Relaxed structures: YInAl6O12

In YInAl6O12, every In atom was replaced by Ga or Lu. Each began in the structure of YInAl6O12, and the atoms and the lattice relaxed within its symmetry.

YGaAl6O12 (P1), held on the lattice of YInAl6O12, relaxed in PBE:
20
Lattice="6.1821 -0.0002 0.0017 1.5453 6.2249 0.0171 -3.0894 -1.2869 5.7639" pbc="T T T"
O 2.961 1.836 0.52
O 6.313 1.848 0.516
Al 1.575 4.743 1.137
Al 4.598 4.807 1.173
O 6.195 5.545 1.385
O 3.068 5.735 1.476
Ga 1.543 1.556 1.849
Y 4.64 1.46 1.859
O 1.575 3.522 2.522
O 4.593 3.635 2.59
O 0.109 1.487 3.431
O 2.993 1.473 3.45
Al 0.017 3.443 3.977
Al 3.085 3.435 4.005
O -1.532 -0.825 4.179
O 1.542 -0.857 4.34
Al 3.103 0.046 4.579
Al -0.002 0.064 4.577
O -1.508 3.192 5.114
O 1.513 3.233 5.149
